Relaxed structures: Mg2Cd3Te5

Films of Mg2Cd3Te5 with (100) faces were cut to different thicknesses. Each has the bulk's composition, and bare surfaces. Indices refer to the conventional cell of the ordered crystal (Imm2). On the cubic axes of the simpler crystal in which Mg and Cd aren't told apart, (100) is of the type {110}. The in-plane lattice was held at the bulk's, and all atoms relaxed.

Mg2Cd3Te5 (Imm2), relaxed in HSE06:
{"group": "Imm2", "cell": {"a": 4.622, "b": 23.072, "c": 6.506}, "sites": [["Cd", "2a", 0, 0, 0], ["Cd", "4d", 0, 0.1998, 0.0004], ["Mg", "4d", 0, 0.4005, 0.9991], ["Te", "2b", 0, 0.5, 0.2452], ["Te", "4d", 0, 0.0999, 0.2562], ["Te", "4d", 0, 0.3014, 0.2466]]}

Mg2Cd3Te5 (Imm2), relaxed in r2SCAN:
{"group": "Imm2", "cell": {"a": 4.621, "b": 23.065, "c": 6.502}, "sites": [["Cd", "2b", 0, 0.5, 0.0002], ["Cd", "4d", 0, 0.3002, 0.9993], ["Mg", "4d", 0, 0.0996, 0.001], ["Te", "2a", 0, 0, 0.755], ["Te", "4d", 0, 0.1986, 0.7532], ["Te", "4d", 0, 0.4001, 0.7439]]}

The (100) surface of Mg2Cd3Te5 (Imm2), 4.6 Å film, relaxed in HSE06:
20
Lattice="6.5062 0 0 0 23.0722 0 0 0 15.2935" pbc="T T F"
Te 1.895 4.591 6.248
Te 1.895 18.481 6.248
Te 1.908 0 6.294
Te 1.845 9.22 6.255
Te 1.845 13.852 6.255
Mg 2.99 2.308 7.314
Cd 3.018 6.917 7.298
Cd 2.995 11.536 7.295
Cd 3.018 16.155 7.298
Mg 2.99 20.765 7.314
Cd 6.248 0 7.998
Cd 6.271 4.619 7.996
Mg 6.244 9.229 7.979
Mg 6.244 13.844 7.979
Cd 6.271 18.453 7.996
Te 5.098 2.316 9.038
Te 5.148 6.945 9.045
Te 5.161 11.536 8.999
Te 5.148 16.127 9.045
Te 5.098 20.756 9.038

The (100) surface of Mg2Cd3Te5 (Imm2), 4.6 Å film, relaxed in PBEsol:
20
Lattice="6.4466 0 0 0 22.8847 0 0 0 15.2935" pbc="T T F"
Te 1.872 4.571 6.236
Te 1.851 9.148 6.245
Te 1.851 13.737 6.245
Te 1.872 18.314 6.236
Te 1.883 0 6.27
Mg 2.951 2.294 7.338
Cd 2.988 6.862 7.316
Cd 2.968 11.442 7.319
Cd 2.988 16.022 7.316
Mg 2.951 20.591 7.338
Cd 6.191 0 7.974
Cd 6.212 4.58 7.978
Mg 6.174 9.149 7.955
Mg 6.174 13.736 7.955
Cd 6.212 18.305 7.978
Te 5.074 2.295 9.048
Te 5.106 11.442 9.023
Te 5.074 20.59 9.048
Te 5.095 6.871 9.058
Te 5.095 16.013 9.058

The (100) surface of Mg2Cd3Te5 (Imm2), 4.6 Å film, relaxed in r2SCAN:
20
Lattice="6.5023 0 0 0 23.0666 0 0 0 15.2935" pbc="T T F"
Te 1.899 4.593 6.239
Te 1.899 18.473 6.239
Te 1.91 0 6.291
Te 1.849 9.215 6.255
Te 1.849 13.851 6.255
Mg 2.983 2.309 7.321
Cd 3.013 6.913 7.313
Cd 2.987 11.533 7.307
Cd 3.013 16.154 7.313
Mg 2.983 20.758 7.321
Cd 6.238 0 7.986
Cd 6.264 4.621 7.981
Mg 6.234 9.225 7.972
Mg 6.234 13.842 7.972
Cd 6.264 18.446 7.981
Te 5.1 2.318 9.038
Te 5.161 11.533 9.003
Te 5.1 20.749 9.038
Te 5.15 6.94 9.054
Te 5.15 16.126 9.054

The (100) surface of Mg2Cd3Te5 (Imm2), 6.9 Å film, relaxed in HSE06:
30
Lattice="6.5062 0 0 0 23.0722 0 0 0 17.587" pbc="T T F"
Te 1.672 0 6.309
Te 1.653 4.571 6.299
Te 1.602 9.218 6.344
Te 1.602 13.854 6.344
Te 1.653 18.502 6.299
Mg 3.027 2.292 6.917
Mg 3.027 20.781 6.917
Cd 2.993 6.905 6.959
Cd 2.977 11.536 6.978
Cd 2.993 16.167 6.959
Cd 0.3 0 8.794
Te 5.047 2.291 8.794
Cd 0.298 4.573 8.794
Te 5.112 6.913 8.794
Mg 0.233 9.22 8.794
Te 5.116 11.536 8.794
Mg 0.233 13.852 8.794
Te 5.112 16.16 8.794
Cd 0.298 18.499 8.794
Te 5.047 20.781 8.794
Cd 2.993 6.905 10.628
Cd 2.977 11.536 10.609
Cd 2.993 16.167 10.628
Mg 3.027 2.292 10.67
Mg 3.027 20.781 10.67
Te 1.602 9.218 11.243
Te 1.602 13.854 11.243
Te 1.672 0 11.278
Te 1.653 4.571 11.289
Te 1.653 18.502 11.289

The (100) surface of Mg2Cd3Te5 (Imm2), 6.9 Å film, relaxed in PBEsol:
30
Lattice="6.4466 0 0 0 22.8847 0 0 0 17.587" pbc="T T F"
Te 1.628 0 6.305
Te 1.616 4.553 6.301
Te 1.592 9.144 6.339
Te 1.592 13.741 6.339
Te 1.616 18.332 6.301
Mg 2.991 2.28 6.945
Mg 2.991 20.605 6.945
Cd 2.951 6.853 7.017
Cd 2.931 11.442 7.036
Cd 2.951 16.032 7.017
Cd 0.331 0 8.794
Te 5.033 2.267 8.794
Cd 0.323 4.527 8.794
Te 5.083 6.836 8.794
Mg 0.255 9.138 8.794
Te 5.083 11.442 8.794
Mg 0.255 13.747 8.794
Te 5.083 16.049 8.794
Cd 0.323 18.358 8.794
Te 5.033 20.618 8.794
Mg 2.991 2.28 10.642
Cd 2.951 6.853 10.57
Cd 2.931 11.442 10.552
Cd 2.951 16.032 10.57
Mg 2.991 20.605 10.642
Te 1.592 9.144 11.248
Te 1.592 13.741 11.248
Te 1.628 0 11.282
Te 1.616 4.553 11.286
Te 1.616 18.332 11.286

The (100) surface of Mg2Cd3Te5 (Imm2), 6.9 Å film, relaxed in r2SCAN:
30
Lattice="6.5023 0 0 0 23.0666 0 0 0 17.587" pbc="T T F"
Te 1.668 0 6.302
Te 1.649 4.57 6.29
Te 1.602 9.215 6.344
Te 1.602 13.852 6.344
Te 1.649 18.497 6.29
Mg 3.025 2.291 6.915
Mg 3.025 20.776 6.915
Cd 2.98 6.901 6.986
Cd 2.963 11.533 7.005
Cd 2.98 16.166 6.986
Cd 0.31 0 8.794
Te 5.044 2.289 8.794
Cd 0.316 4.563 8.794
Te 5.121 6.9 8.794
Mg 0.232 9.213 8.794
Te 5.124 11.533 8.794
Mg 0.232 13.854 8.794
Te 5.121 16.166 8.794
Cd 0.316 18.504 8.794
Te 5.044 20.778 8.794
Cd 2.98 6.901 10.602
Cd 2.963 11.533 10.582
Cd 2.98 16.166 10.602
Mg 3.025 2.291 10.672
Mg 3.025 20.776 10.672
Te 1.602 9.215 11.243
Te 1.602 13.852 11.243
Te 1.668 0 11.285
Te 1.649 4.57 11.298
Te 1.649 18.497 11.298

The (100) surface of Mg2Cd3Te5 (Imm2), 9.2 Å film, relaxed in HSE06:
40
Lattice="6.5062 0 0 0 23.0722 0 0 0 19.8806" pbc="T T F"
Te 1.626 9.221 6.247
Te 1.626 13.851 6.247
Te 1.673 0 6.298
Te 1.668 4.573 6.251
Te 1.668 18.5 6.251
Mg 2.928 2.295 7.103
Cd 2.929 6.912 7.061
Cd 2.926 11.536 7.057
Cd 2.929 16.16 7.061
Mg 2.928 20.777 7.103
Cd 0.151 0 8.648
Cd 0.159 4.607 8.612
Mg 0.153 9.232 8.587
Mg 0.153 13.84 8.587
Cd 0.159 18.465 8.612
Te 5.061 11.536 8.847
Te 4.986 2.308 8.927
Te 5.045 6.946 8.872
Te 5.045 16.126 8.872
Te 4.986 20.764 8.927
Te 1.808 0 11.034
Te 1.792 4.59 11.009
Te 1.732 9.228 10.954
Te 1.732 13.844 10.954
Te 1.792 18.482 11.009
Cd 3.404 11.536 11.232
Mg 3.406 2.304 11.294
Cd 3.412 6.929 11.269
Cd 3.412 16.143 11.269
Mg 3.406 20.768 11.294
Cd 6.179 0 12.824
Cd 6.182 4.624 12.82
Mg 6.181 9.241 12.777
Mg 6.181 13.831 12.777
Cd 6.182 18.448 12.82
Te 4.879 2.315 13.634
Te 4.921 6.964 13.629
Te 4.927 11.536 13.583
Te 4.921 16.109 13.629
Te 4.879 20.757 13.634

The (100) surface of Mg2Cd3Te5 (Imm2), 9.2 Å film, relaxed in PBEsol:
40
Lattice="6.4466 0 0 0 22.8847 0 0 0 19.8806" pbc="T T F"
Te 1.638 9.15 6.238
Te 1.638 13.735 6.238
Te 1.63 0 6.301
Te 1.634 4.556 6.264
Te 1.634 18.329 6.264
Cd 2.887 6.858 7.126
Cd 2.892 11.442 7.12
Cd 2.887 16.027 7.126
Mg 2.862 2.282 7.18
Mg 2.862 20.603 7.18
Cd 0.153 0 8.649
Cd 0.165 4.572 8.619
Mg 0.172 9.154 8.572
Mg 0.172 13.73 8.572
Cd 0.165 18.312 8.619
Te 5.005 6.882 8.898
Te 5.022 11.442 8.879
Te 5.005 16.003 8.898
Te 4.963 2.291 8.953
Te 4.963 20.594 8.953
Te 1.74 9.151 10.927
Te 1.74 13.733 10.927
Te 1.799 0 11.001
Te 1.782 4.56 10.983
Te 1.782 18.324 10.983
Cd 3.376 11.442 11.232
Mg 3.395 2.288 11.308
Cd 3.388 6.87 11.262
Cd 3.388 16.015 11.262
Mg 3.395 20.597 11.308
Mg 6.086 9.161 12.701
Mg 6.086 13.724 12.701
Cd 6.115 0 12.76
Cd 6.11 4.585 12.754
Cd 6.11 18.3 12.754
Te 4.861 2.293 13.642
Te 4.858 6.887 13.617
Te 4.853 11.442 13.579
Te 4.858 15.998 13.617
Te 4.861 20.592 13.642

The (100) surface of Mg2Cd3Te5 (Imm2), 9.2 Å film, relaxed in r2SCAN:
40
Lattice="6.5023 0 0 0 23.0666 0 0 0 19.8806" pbc="T T F"
Te 1.665 4.572 6.243
Te 1.625 9.216 6.242
Te 1.625 13.85 6.242
Te 1.665 18.495 6.243
Te 1.671 0 6.296
Mg 2.922 2.295 7.109
Cd 2.912 6.907 7.086
Cd 2.908 11.533 7.075
Cd 2.912 16.159 7.086
Mg 2.922 20.771 7.109
Cd 0.169 4.602 8.612
Mg 0.155 9.228 8.584
Mg 0.155 13.838 8.584
Cd 0.169 18.464 8.612
Cd 0.159 0 8.654
Te 5.062 11.533 8.842
Te 4.986 2.307 8.93
Te 5.049 6.94 8.873
Te 5.049 16.126 8.873
Te 4.986 20.759 8.93
Te 1.811 0 11.038
Te 1.798 4.593 11.008
Te 1.735 9.226 10.951
Te 1.735 13.841 10.951
Te 1.798 18.474 11.008
Cd 3.41 11.533 11.226
Mg 3.407 2.305 11.296
Cd 3.421 6.931 11.268
Cd 3.421 16.136 11.268
Mg 3.407 20.762 11.296
Cd 6.159 0 12.806
Cd 6.163 4.626 12.795
Mg 6.173 9.238 12.772
Mg 6.173 13.828 12.772
Cd 6.163 18.441 12.795
Te 4.876 2.317 13.639
Te 4.916 6.962 13.637
Te 4.922 11.533 13.584
Te 4.916 16.105 13.637
Te 4.876 20.75 13.639
